Relaxed structures: Ni2SiSe4

In Ni2SiSe4, every Ni atom was replaced by Mg or Zn. Each began in the structure of Ni2SiSe4, and the atoms and the lattice relaxed within its symmetry.

Ni2SiSe4 (Fd-3m), relaxed in PBEsol (VASP):
{"group": "Fd-3m", "origin": 2, "cell": {"a": 10.105}, "sites": [["Ni", "16c", 0, 0, 0], ["Se", "32e", 0.0115, 0.0115, 0.2385], ["Si", "8b", 0.125, 0.125, 0.625]]}

Ni2SiSe4 (Fd-3m), relaxed in WC (GPAW):
{"group": "Fd-3m", "origin": 2, "cell": {"a": 10.124}, "sites": [["Ni", "16c", 0, 0, 0], ["Se", "32e", 0.0115, 0.0115, 0.2385], ["Si", "8b", 0.125, 0.125, 0.625]]}

Ni2SiSe4 (Fd-3m), relaxed in optPBE-vdW (VASP):
{"group": "Fd-3m", "origin": 2, "cell": {"a": 10.336}, "sites": [["Ni", "16c", 0, 0, 0], ["Se", "32e", 0.0106, 0.0106, 0.2394], ["Si", "8b", 0.125, 0.125, 0.625]]}

Ni2SiSe4 (Fd-3m), relaxed in LDA (SIESTA):
{"group": "Fd-3m", "origin": 2, "cell": {"a": 10.063}, "sites": [["Ni", "16c", 0, 0, 0], ["Se", "32e", 0.012, 0.012, 0.238], ["Si", "8b", 0.125, 0.125, 0.625]]}

Mg2SiSe4 (Fd-3m), relaxed in optPBE-vdW (VASP):
{"group": "Fd-3m", "origin": 2, "cell": {"a": 10.864}, "sites": [["Mg", "16c", 0, 0, 0], ["Se", "32e", 0.0001, 0.0001, 0.2499], ["Si", "8b", 0.125, 0.125, 0.625]]}

Mg2SiSe4 (Fd-3m), relaxed in LDA (SIESTA):
{"group": "Fd-3m", "origin": 2, "cell": {"a": 10.663}, "sites": [["Mg", "16c", 0, 0, 0], ["Se", "32e", 0.0002, 0.0002, 0.2498], ["Si", "8b", 0.125, 0.125, 0.625]]}

Zn2SiSe4 (Fd-3m), unstable to distortion according to a learned potential, relaxed in WC (GPAW):
{"group": "Fd-3m", "origin": 2, "cell": {"a": 10.522}, "sites": [["Se", "32e", 0.0036, 0.0036, 0.2464], ["Si", "8b", 0.125, 0.125, 0.625], ["Zn", "16c", 0, 0, 0]]}

Zn2SiSe4 (Fd-3m), unstable to distortion according to a learned potential, relaxed in optPBE-vdW (VASP):
{"group": "Fd-3m", "origin": 2, "cell": {"a": 10.747}, "sites": [["Se", "32e", 0.0025, 0.0025, 0.2475], ["Si", "8b", 0.125, 0.125, 0.625], ["Zn", "16c", 0, 0, 0]]}

Zn2SiSe4 (Fd-3m), unstable to distortion according to a learned potential, relaxed in r2SCAN (VASP):
{"group": "Fd-3m", "origin": 2, "cell": {"a": 10.568}, "sites": [["Se", "32e", 0.0022, 0.0022, 0.2478], ["Si", "8b", 0.125, 0.125, 0.625], ["Zn", "16c", 0, 0, 0]]}

Zn2SiSe4 (Fd-3m), unstable to distortion according to a learned potential, relaxed in LDA (SIESTA):
{"group": "Fd-3m", "origin": 2, "cell": {"a": 10.426}, "sites": [["Se", "32e", 0.0045, 0.0045, 0.2455], ["Si", "8b", 0.125, 0.125, 0.625], ["Zn", "16c", 0, 0, 0]]}

Zn2SiSe4 (Fd-3m), held on the lattice of Ni2SiSe4, relaxed in PBEsol (VASP):
{"group": "Fd-3m", "origin": 2, "cell": {"a": 10.105}, "sites": [["Se", "32e", 0.0036, 0.0036, 0.2464], ["Si", "8b", 0.125, 0.125, 0.625], ["Zn", "16c", 0, 0, 0]]}

Zn2SiSe4 (Fd-3m), held on the lattice of Ni2SiSe4, relaxed in optPBE-vdW (VASP):
{"group": "Fd-3m", "origin": 2, "cell": {"a": 10.337}, "sites": [["Se", "32e", 0.0028, 0.0028, 0.2472], ["Si", "8b", 0.125, 0.125, 0.625], ["Zn", "16c", 0, 0, 0]]}

Zn2SiSe4 (Fd-3m), held on the lattice of Ni2SiSe4, relaxed in r2SCAN (VASP):
{"group": "Fd-3m", "origin": 2, "cell": {"a": 10.173}, "sites": [["Se", "32e", 0.0026, 0.0026, 0.2474], ["Si", "8b", 0.125, 0.125, 0.625], ["Zn", "16c", 0, 0, 0]]}

Zn2SiSe4 (Fd-3m), held on the lattice of Ni2SiSe4, relaxed in LDA (SIESTA):
{"group": "Fd-3m", "origin": 2, "cell": {"a": 10.063}, "sites": [["Se", "32e", 0.0041, 0.0041, 0.2459], ["Si", "8b", 0.125, 0.125, 0.625], ["Zn", "16c", 0, 0, 0]]}
